Relaxed structures: MoAl5

In MoAl5, every Mo atom was replaced by Ni, Cu or Nb. Each began in the structure of MoAl5, and the atoms and the lattice relaxed within its symmetry.

CuAl5 (R-3c), unstable to distortion according to a learned potential, relaxed in PBEsol (VASP):
{"group": "R-3c", "cell": {"a": 4.846, "c": 27.239}, "sites": [["Al", "12c", 0, 0, 0.1668], ["Al", "18e", 0, 0.3379, 0.75], ["Cu", "6b", 0, 0, 0]]}

NbAl5 (R-3c), relaxed in PBEsol (VASP):
{"group": "R-3c", "cell": {"a": 5.019, "c": 26.506}, "sites": [["Al", "12c", 0, 0, 0.17], ["Al", "18e", 0, 0.3439, 0.75], ["Nb", "6b", 0, 0, 0]]}

CuAl5 (R-3c), held on the lattice of MoAl5, relaxed in PBEsol (VASP):
{"group": "R-3c", "cell": {"a": 4.913, "c": 26.169}, "sites": [["Al", "12c", 0, 0, 0.1673], ["Al", "18e", 0, 0.3413, 0.75], ["Cu", "6b", 0, 0, 0]]}
